Crystal record: Zn2Sn2SbP3 (C2)

This crystal was derived from ZnSnP2 (I-42d) by replacing 25% of the P by Sb in an ordered pattern.

How was it computed?
The geometry is from r2SCAN (500 eV cutoff) under symmetry constraints. Values from the hybrid HSE06 and PBEsol follow a separate relaxation.

Computing times, on virtual CPUs of a shared AMD EPYC server
Method | k-points | One run
r2SCAN | 6×6×6 | 2.2 min on 2 CPUs
PBEsol | 6×6×6 | 2.4 min on 1 CPU
HSE06 | 3×3×3 | 2.9 min on 2 CPUs
One run is the wall time to compute the 8-atom cell from scratch, at fixed geometry with those k-points, plus any analysis of its bands, orbitals and charges, which differs between methods. Semilocal runs correct the energies, forces and stresses of HSE06 for a coarse k-mesh, and a single run's time leaves them out.

Spin-orbit coupling is left out of the properties listed below, though the crystal holds Sb. The formation energy's elemental references include orthorhombic P. The HSE06 k-mesh is coarse, which can put its gap about 0.05 eV off.

Where are the atoms?
data_Zn2Sn2SbP3
_symmetry_space_group_name_H-M 'C2'
_symmetry_Int_Tables_number 5
_cell_length_a 13.005
_cell_length_b 5.811
_cell_length_c 5.821
_cell_angle_alpha 90
_cell_angle_beta 116.55
_cell_angle_gamma 90
loop_
_atom_site_label
_atom_site_fract_x
_atom_site_fract_y
_atom_site_fract_z
Sb1 0 0.9081 0.5
P1 0.2501 0.3721 0.7327
P2 0 0.3483 0
Zn1 0.1351 0.1422 0.362
Sn1 0.3715 0.1074 0.1086

What does the calculation predict?
Band gap (eV): r2SCAN gives 0.66, HSE06 gives 1.06, PBEsol gives 0.27
Formation energy (eV/atom): r2SCAN gives −0.199, HSE06 gives −0.195, PBEsol gives −0.118
Volume per atom (Å³): r2SCAN gives 24.59, HSE06 gives 24.77, PBEsol gives 24.20
Bulk modulus (GPa): PBEsol gives 65
Harmonic-mean electron mass (m_e): r2SCAN gives 0.072, HSE06 gives 0.091

In r2SCAN the gap is direct; the valence edge is mainly P p and Sb p.

What is known of its stability?
At 0 K, r2SCAN finds no imaginary vibration at the zone centre. Its r2SCAN energy of mixing from ZnSnP2 and ZnSnSb2 in the I-42d structure is +34 meV/atom.